Relaxed structures: CaRuGa2

In CaRuGa2, one Ru atom in 8 was replaced by Co, Ag or Ir. All runs used one cell of 32 atoms, in which the atoms and the lattice relaxed.

CaRuGa2 (R-3m), relaxed in HSE06:
{"group": "R-3m", "cell": {"a": 4.202, "c": 15.829}, "sites": [["Ca", "3a", 0, 0, 0], ["Ga", "6c", 0, 0, 0.2069], ["Ru", "3b", 0, 0, 0.5]]}

CaRuGa2 (R-3m), relaxed in HSEsol:
{"group": "R-3m", "cell": {"a": 4.166, "c": 15.638}, "sites": [["Ca", "3a", 0, 0, 0], ["Ga", "6c", 0, 0, 0.207], ["Ru", "3b", 0, 0, 0.5]]}

Co substituting for Ru in CaRuGa2 (R-3m), 1 in 8, relaxed in r2SCAN:
{"group": "R-3m", "cell": {"a": 8.369, "c": 31.517}, "sites": [["Ca", "6c", 0, 0, 0.2513], ["Ca", "18h", 0.0012, 0.5006, 0.2498], ["Co", "3a", 0, 0, 0], ["Ga", "6c", 0, 0, 0.1461], ["Ga", "6c", 0, 0, 0.3537], ["Ga", "18h", 0.0004, 0.5002, 0.854], ["Ga", "18h", 0.0083, 0.5041, 0.6473], ["Ru", "3b", 0, 0, 0.5], ["Ru", "9d", 0, 0.5, 0.5], ["Ru", "9e", 0, 0.5, 0]]}

Co substituting for Ru in CaRuGa2 (R-3m), 1 in 8, relaxed in PBEsol:
{"group": "R-3m", "cell": {"a": 8.337, "c": 30.979}, "sites": [["Ca", "6c", 0, 0, 0.2486], ["Ca", "18h", 0.0011, 0.5005, 0.7498], ["Co", "3b", 0, 0, 0.5], ["Ga", "6c", 0, 0, 0.1454], ["Ga", "6c", 0, 0, 0.3548], ["Ga", "18h", 0.0005, 0.5002, 0.3549], ["Ga", "18h", 0.0082, 0.5041, 0.1465], ["Ru", "3a", 0, 0, 0], ["Ru", "9d", 0, 0.5, 0.5], ["Ru", "9e", 0, 0.5, 0]]}

Co substituting for Ru in CaRuGa2 (R-3m), 1 in 8, relaxed in HSE06:
{"group": "R-3m", "cell": {"a": 8.38, "c": 31.613}, "sites": [["Ca", "6c", 0, 0, 0.2487], ["Ca", "18h", 0.0017, 0.5008, 0.7499], ["Co", "3b", 0, 0, 0.5], ["Ga", "6c", 0, 0, 0.1469], ["Ga", "6c", 0, 0, 0.3536], ["Ga", "18h", 0.0004, 0.5002, 0.3537], ["Ga", "18h", 0.0078, 0.5039, 0.1477], ["Ru", "3a", 0, 0, 0], ["Ru", "9d", 0, 0.5, 0.5], ["Ru", "9e", 0, 0.5, 0]]}

Co substituting for Ru in CaRuGa2 (R-3m), 1 in 8, relaxed in HSEsol:
{"group": "R-3m", "cell": {"a": 8.308, "c": 31.236}, "sites": [["Ca", "6c", 0, 0, 0.2486], ["Ca", "18h", 0.0015, 0.5007, 0.7499], ["Co", "3b", 0, 0, 0.5], ["Ga", "6c", 0, 0, 0.1467], ["Ga", "6c", 0, 0, 0.3536], ["Ga", "18h", 0.0004, 0.5002, 0.3538], ["Ga", "18h", 0.0083, 0.5041, 0.1477], ["Ru", "3a", 0, 0, 0], ["Ru", "9d", 0, 0.5, 0.5], ["Ru", "9e", 0, 0.5, 0]]}

Ag substituting for Ru in CaRuGa2 (R-3m), 1 in 8, relaxed in r2SCAN:
{"group": "R-3m", "cell": {"a": 8.463, "c": 31.386}, "sites": [["Ag", "3a", 0, 0, 0], ["Ca", "6c", 0, 0, 0.2473], ["Ca", "18h", 0.0062, 0.5031, 0.2493], ["Ga", "6c", 0, 0, 0.1453], ["Ga", "6c", 0, 0, 0.3529], ["Ga", "18h", 0.0001, 0.5001, 0.8527], ["Ga", "18h", 0.0127, 0.5063, 0.3545], ["Ru", "3b", 0, 0, 0.5], ["Ru", "9d", 0, 0.5, 0.5], ["Ru", "9e", 0, 0.5, 0]]}

Ag substituting for Ru in CaRuGa2 (R-3m), 1 in 8, relaxed in PBEsol:
{"group": "R-3m", "cell": {"a": 8.43, "c": 30.803}, "sites": [["Ag", "3a", 0, 0, 0], ["Ca", "6c", 0, 0, 0.2473], ["Ca", "18h", 0.0064, 0.5032, 0.2494], ["Ga", "6c", 0, 0, 0.1444], ["Ga", "6c", 0, 0, 0.3537], ["Ga", "18h", 0.0002, 0.5001, 0.8535], ["Ga", "18h", 0.0118, 0.5059, 0.3554], ["Ru", "3b", 0, 0, 0.5], ["Ru", "9d", 0, 0.5, 0.5], ["Ru", "9e", 0, 0.5, 0]]}

Ag substituting for Ru in CaRuGa2 (R-3m), 1 in 8, relaxed in HSE06:
{"group": "R-3m", "cell": {"a": 8.48, "c": 31.486}, "sites": [["Ag", "3b", 0, 0, 0.5], ["Ca", "6c", 0, 0, 0.253], ["Ca", "18h", 0.0072, 0.5036, 0.7493], ["Ga", "6c", 0, 0, 0.1476], ["Ga", "6c", 0, 0, 0.3544], ["Ga", "18h", 0.0002, 0.5001, 0.3522], ["Ga", "18h", 0.0145, 0.5072, 0.8542], ["Ru", "3a", 0, 0, 0], ["Ru", "9d", 0, 0.5, 0.5], ["Ru", "9e", 0, 0.5, 0]]}

Ag substituting for Ru in CaRuGa2 (R-3m), 1 in 8, relaxed in HSEsol:
{"group": "R-3m", "cell": {"a": 8.405, "c": 31.104}, "sites": [["Ag", "3b", 0, 0, 0.5], ["Ca", "6c", 0, 0, 0.2528], ["Ca", "18h", 0.007, 0.5035, 0.7494], ["Ga", "6c", 0, 0, 0.1476], ["Ga", "6c", 0, 0, 0.3545], ["Ga", "18h", 0.0003, 0.5001, 0.3523], ["Ga", "18h", 0.0133, 0.5067, 0.8542], ["Ru", "3a", 0, 0, 0], ["Ru", "9d", 0, 0.5, 0.5], ["Ru", "9e", 0, 0.5, 0]]}

Ir substituting for Ru in CaRuGa2 (R-3m), 1 in 8, relaxed in r2SCAN:
{"group": "R-3m", "cell": {"a": 8.406, "c": 31.464}, "sites": [["Ca", "6c", 0, 0, 0.2501], ["Ca", "18h", 0.0006, 0.5003, 0.2501], ["Ga", "6c", 0, 0, 0.1459], ["Ga", "6c", 0, 0, 0.3536], ["Ga", "18h", 0.0001, 0.5001, 0.6463], ["Ga", "18h", 0.0021, 0.501, 0.8536], ["Ir", "3b", 0, 0, 0.5], ["Ru", "3a", 0, 0, 0], ["Ru", "9d", 0, 0.5, 0.5], ["Ru", "9e", 0, 0.5, 0]]}

Ir substituting for Ru in CaRuGa2 (R-3m), 1 in 8, relaxed in PBEsol:
{"group": "R-3m", "cell": {"a": 8.375, "c": 30.908}, "sites": [["Ca", "6c", 0, 0, 0.25], ["Ca", "18h", 0.0007, 0.5003, 0.25], ["Ga", "6c", 0, 0, 0.1451], ["Ga", "6c", 0, 0, 0.3544], ["Ga", "18h", 0.0002, 0.5001, 0.6454], ["Ga", "18h", 0.0022, 0.5011, 0.8545], ["Ir", "3b", 0, 0, 0.5], ["Ru", "3a", 0, 0, 0], ["Ru", "9d", 0, 0.5, 0.5], ["Ru", "9e", 0, 0.5, 0]]}

Ir substituting for Ru in CaRuGa2 (R-3m), 1 in 8, relaxed in HSE06:
{"group": "R-3m", "cell": {"a": 8.417, "c": 31.564}, "sites": [["Ca", "6c", 0, 0, 0.25], ["Ca", "18h", 0.0004, 0.5002, 0.75], ["Ga", "6c", 0, 0, 0.1468], ["Ga", "6c", 0, 0, 0.3537], ["Ga", "18h", 0.0001, 0.5001, 0.1467], ["Ga", "18h", 0.0024, 0.5012, 0.3533], ["Ir", "3a", 0, 0, 0], ["Ru", "3b", 0, 0, 0.5], ["Ru", "9d", 0, 0.5, 0.5], ["Ru", "9e", 0, 0.5, 0]]}

Ir substituting for Ru in CaRuGa2 (R-3m), 1 in 8, relaxed in HSEsol:
{"group": "R-3m", "cell": {"a": 8.347, "c": 31.185}, "sites": [["Ca", "6c", 0, 0, 0.25], ["Ca", "18h", 0.0005, 0.5002, 0.75], ["Ga", "6c", 0, 0, 0.1467], ["Ga", "6c", 0, 0, 0.3538], ["Ga", "18h", 0.0002, 0.5001, 0.1466], ["Ga", "18h", 0.0024, 0.5012, 0.3533], ["Ir", "3a", 0, 0, 0], ["Ru", "3b", 0, 0, 0.5], ["Ru", "9d", 0, 0.5, 0.5], ["Ru", "9e", 0, 0.5, 0]]}
